Relaxed structures: WSTe

Superlattices of WSTe and NbSTe were built with (0001) interfaces. Each has n planes of W and then n of Nb, and n was varied. Indices refer to the conventional cell of the ordered crystal (R3m). Each stands free: its atoms and lattice relaxed, so the two kinds of layer share one in-plane lattice. The two pure crystals are given unstrained, in the same structure.

NbWS2Te2 (R3m), 2 + 2 superlattice, relaxed in PBE+D3(BJ) (VASP):
{"group": "R3m", "cell": {"a": 3.395, "c": 75.35}, "sites": [["Nb", "3a", 0, 0, 0.2474], ["Nb", "3a", 0, 0, 0.9975], ["S", "3a", 0, 0, 0.0628], ["S", "3a", 0, 0, 0.3115], ["S", "3a", 0, 0, 0.5612], ["S", "3a", 0, 0, 0.8126], ["Te", "3a", 0, 0, 0.1072], ["Te", "3a", 0, 0, 0.3572], ["Te", "3a", 0, 0, 0.607], ["Te", "3a", 0, 0, 0.8571], ["W", "3a", 0, 0, 0.4985], ["W", "3a", 0, 0, 0.7487]]}
